Trigonal AuCuCl6 from first principles

This crystal was derived from AuCuF6 (R-3) by replacing F by Cl.

We optimised the atoms and lattice with plane-wave r2SCAN in VASP, keeping the symmetry. For comparison we relaxed it with PBEsol (VASP) and the machine-learned potential SevenNet-l3i5.

Computing times, on virtual CPUs of a shared Intel Xeon server
Method | k-points | One run
r2SCAN (VASP) | 5×5×5 | not given
r2SCAN (GPAW) | 5×5×5 | 4.7 min on 4 CPUs
PBEsol (VASP) | 5×5×5 | not given
r2SCAN+D3(BJ) (GPAW) | 5×5×5 | 9.2 min on 2 CPUs
LMBJ (VASP) | 5×5×5 | not given
B3PW91 (VASP) | 3×3×3 | not given
HSE06 (Quantum ESPRESSO) | 3×3×3 | not given
SevenNet-l3i5 | n/a | under 1 s on 1 CPU
PBEsol+DMFT (w2dynamics) | 8×8×8 | not given
One run is the wall time to compute the 8-atom cell from scratch, at fixed geometry with those k-points, plus any analysis of its bands, orbitals and charges, which differs between methods. DMFT's k-points and times are for primitive cells, which can have fewer atoms, and one run covers its bands and all the iterations of its loop.

Band gap (eV): r2SCAN gives 0.18, PBEsol gives 0.14
Formation energy (eV/atom): r2SCAN gives −0.354, PBEsol gives −0.283, SevenNet-l3i5 gives −0.231
Volume per atom (Å³): r2SCAN gives 22.29, PBEsol gives 21.76, SevenNet-l3i5 gives 23.72

Dynamical mean-field theory (PBEsol+DMFT in w2dynamics; U = 9.4 eV and J = 0.98 eV on Cu d; a static U of 4 eV on Cl p) describes the paramagnet at 600 K. Such results depend on U and J, and a gap is typically 0.6 eV off. The paramagnet is an insulator, whose states are 4% Cu d just below the gap and 1% just above. It has a gap of about 1.3 eV and no large unscreened d moment.

At 0 K, SevenNet-l3i5 finds it unstable, with imaginary vibration at the zone centre (down to 142i cm⁻¹).

The crystal is trigonal (R-3). Its primitive cell in POSCAR format:
AuCuCl6
1.0
3.0731 1.7742 5.452
-3.0731 1.7742 5.452
0 -3.5485 5.452
Cl Cu Au
6 1 1
Direct
0.6107 0.8912 0.2519
0.3893 0.1088 0.7481
0.8912 0.2519 0.6107
0.1088 0.7481 0.3893
0.2519 0.6107 0.8912
0.7481 0.3893 0.1088
0 0 0
0.5 0.5 0.5

Cu has 6 Cl at 2.39 Å; Au has 6 Cl at 2.41 Å.